Relaxed structures: CdSiAs2

In CdSiAs2, every Cd atom was replaced by Sn or Pb. Each began in the structure of CdSiAs2, and the atoms and the lattice relaxed within its symmetry.

CdSiAs2 (I-42d), relaxed in r2SCAN (VASP):
{"group": "I-42d", "cell": {"a": 5.92, "c": 10.943}, "sites": [["As", "8d", 0.2093, 0.75, 0.625], ["Cd", "4a", 0, 0, 0], ["Si", "4b", 0, 0, 0.5]]}

CdSiAs2 (I-42d), relaxed in AM05 (VASP):
{"group": "I-42d", "cell": {"a": 5.894, "c": 10.998}, "sites": [["As", "8d", 0.2125, 0.75, 0.625], ["Cd", "4a", 0, 0, 0], ["Si", "4b", 0, 0, 0.5]]}

CdSiAs2 (I-42d), relaxed in MS1 (VASP):
{"group": "I-42d", "cell": {"a": 5.911, "c": 11.024}, "sites": [["As", "8d", 0.2109, 0.75, 0.625], ["Cd", "4a", 0, 0, 0], ["Si", "4b", 0, 0, 0.5]]}

CdSiAs2 (I-42d), relaxed in LAK (VASP):
{"group": "I-42d", "cell": {"a": 6.021, "c": 11.083}, "sites": [["As", "8d", 0.206, 0.75, 0.625], ["Cd", "4a", 0, 0, 0], ["Si", "4b", 0, 0, 0.5]]}

CdSiAs2 (I-42d), relaxed in vdW-DF-cx (SIESTA):
{"group": "I-42d", "cell": {"a": 5.949, "c": 11.036}, "sites": [["As", "8d", 0.2142, 0.75, 0.625], ["Cd", "4a", 0, 0, 0], ["Si", "4b", 0, 0, 0.5]]}

SnSiAs2 (I-42d), unstable to distortion according to a learned potential, relaxed in PBEsol (GPAW):
{"group": "I-42d", "cell": {"a": 6.842, "c": 7.915}, "sites": [["As", "8d", 0.19, 0.75, 0.625], ["Si", "4b", 0, 0, 0.5], ["Sn", "4a", 0, 0, 0]]}

SnSiAs2 (I-42d), unstable to distortion according to a learned potential, relaxed in AM05 (VASP):
{"group": "I-42d", "cell": {"a": 6.84, "c": 7.954}, "sites": [["As", "8d", 0.1885, 0.75, 0.625], ["Si", "4b", 0, 0, 0.5], ["Sn", "4a", 0, 0, 0]]}

SnSiAs2 (I-42d), unstable to distortion according to a learned potential, relaxed in MS1 (VASP):
{"group": "I-42d", "cell": {"a": 6.818, "c": 8.272}, "sites": [["As", "8d", 0.185, 0.75, 0.625], ["Si", "4b", 0, 0, 0.5], ["Sn", "4a", 0, 0, 0]]}

SnSiAs2 (I-42d), unstable to distortion according to a learned potential, relaxed in LAK (VASP) (doubtful: it relaxed to a cell whose proportions differ from the given one's by over 8%):
{"group": "I-42d", "cell": {"a": 6.736, "c": 9.435}, "sites": [["As", "8d", 0.1807, 0.75, 0.625], ["Si", "4b", 0, 0, 0.5], ["Sn", "4a", 0, 0, 0]]}

SnSiAs2 (I-42d), unstable to distortion according to a learned potential, relaxed in vdW-DF-cx (SIESTA):
{"group": "I-42d", "cell": {"a": 6.939, "c": 8.043}, "sites": [["As", "8d", 0.188, 0.75, 0.625], ["Si", "4b", 0, 0, 0.5], ["Sn", "4a", 0, 0, 0]]}

PbSiAs2 (I-42d), unstable to distortion according to a learned potential, relaxed in PBEsol (GPAW):
{"group": "I-42d", "cell": {"a": 6.96, "c": 7.987}, "sites": [["As", "8d", 0.1772, 0.75, 0.625], ["Pb", "4a", 0, 0, 0], ["Si", "4b", 0, 0, 0.5]]}

PbSiAs2 (I-42d), unstable to distortion according to a learned potential, relaxed in AM05 (VASP):
{"group": "I-42d", "cell": {"a": 6.959, "c": 8.041}, "sites": [["As", "8d", 0.1755, 0.75, 0.625], ["Pb", "4a", 0, 0, 0], ["Si", "4b", 0, 0, 0.5]]}

PbSiAs2 (I-42d), unstable to distortion according to a learned potential, relaxed in MS1 (VASP):
{"group": "I-42d", "cell": {"a": 6.911, "c": 8.437}, "sites": [["As", "8d", 0.174, 0.75, 0.625], ["Pb", "4a", 0, 0, 0], ["Si", "4b", 0, 0, 0.5]]}

PbSiAs2 (I-42d), unstable to distortion according to a learned potential, relaxed in LAK (VASP):
{"group": "I-42d", "cell": {"a": 6.93, "c": 9.022}, "sites": [["As", "8d", 0.1689, 0.75, 0.625], ["Pb", "4a", 0, 0, 0], ["Si", "4b", 0, 0, 0.5]]}

PbSiAs2 (I-42d), unstable to distortion according to a learned potential, relaxed in vdW-DF-cx (SIESTA):
{"group": "I-42d", "cell": {"a": 7.042, "c": 8.078}, "sites": [["As", "8d", 0.1772, 0.75, 0.625], ["Pb", "4a", 0, 0, 0], ["Si", "4b", 0, 0, 0.5]]}

PbSiAs2 (I-42d), held on the lattice of CdSiAs2, relaxed in r2SCAN (VASP):
{"group": "I-42d", "cell": {"a": 5.92, "c": 10.942}, "sites": [["As", "8d", 0.1747, 0.75, 0.625], ["Pb", "4a", 0, 0, 0], ["Si", "4b", 0, 0, 0.5]]}

PbSiAs2 (I-42d), held on the lattice of CdSiAs2, relaxed in PBEsol (GPAW):
{"group": "I-42d", "cell": {"a": 5.874, "c": 10.99}, "sites": [["As", "8d", 0.1793, 0.75, 0.625], ["Pb", "4a", 0, 0, 0], ["Si", "4b", 0, 0, 0.5]]}

PbSiAs2 (I-42d), held on the lattice of CdSiAs2, relaxed in AM05 (VASP):
{"group": "I-42d", "cell": {"a": 5.894, "c": 10.997}, "sites": [["As", "8d", 0.1767, 0.75, 0.625], ["Pb", "4a", 0, 0, 0], ["Si", "4b", 0, 0, 0.5]]}

PbSiAs2 (I-42d), held on the lattice of CdSiAs2, relaxed in MS1 (VASP):
{"group": "I-42d", "cell": {"a": 5.911, "c": 11.023}, "sites": [["As", "8d", 0.1773, 0.75, 0.625], ["Pb", "4a", 0, 0, 0], ["Si", "4b", 0, 0, 0.5]]}

PbSiAs2 (I-42d), held on the lattice of CdSiAs2, relaxed in LAK (VASP):
{"group": "I-42d", "cell": {"a": 6.021, "c": 11.082}, "sites": [["As", "8d", 0.1717, 0.75, 0.625], ["Pb", "4a", 0, 0, 0], ["Si", "4b", 0, 0, 0.5]]}

PbSiAs2 (I-42d), held on the lattice of CdSiAs2, relaxed in vdW-DF-cx (SIESTA):
{"group": "I-42d", "cell": {"a": 5.949, "c": 11.034}, "sites": [["As", "8d", 0.1783, 0.75, 0.625], ["Pb", "4a", 0, 0, 0], ["Si", "4b", 0, 0, 0.5]]}
